Relaxed structures: PtNiSi

In PtNiSi, every Pt atom was replaced by Co, Ge or Pd. Each began in the structure of PtNiSi, and the atoms and the lattice relaxed within its symmetry.

PtNiSi (F-43m), unstable to distortion according to a learned potential, relaxed in PBEsol (GPAW):
{"group": "F-43m", "cell": {"a": 5.554}, "sites": [["Ni", "4a", 0, 0, 0], ["Pt", "4c", 0.25, 0.25, 0.25], ["Si", "4d", 0.25, 0.25, 0.75]]}

CoNiSi (F-43m), spin-polarized, relaxed in PBEsol (GPAW):
{"group": "F-43m", "cell": {"a": 5.306}, "sites": [["Co", "4c", 0.25, 0.25, 0.25], ["Ni", "4a", 0, 0, 0], ["Si", "4d", 0.25, 0.25, 0.75]]}

GeNiSi (F-43m), held on the lattice of PtNiSi, spin-polarized, relaxed in PBEsol (GPAW):
{"group": "F-43m", "cell": {"a": 5.554}, "sites": [["Ge", "4c", 0.25, 0.25, 0.25], ["Ni", "4a", 0, 0, 0], ["Si", "4d", 0.25, 0.25, 0.75]]}
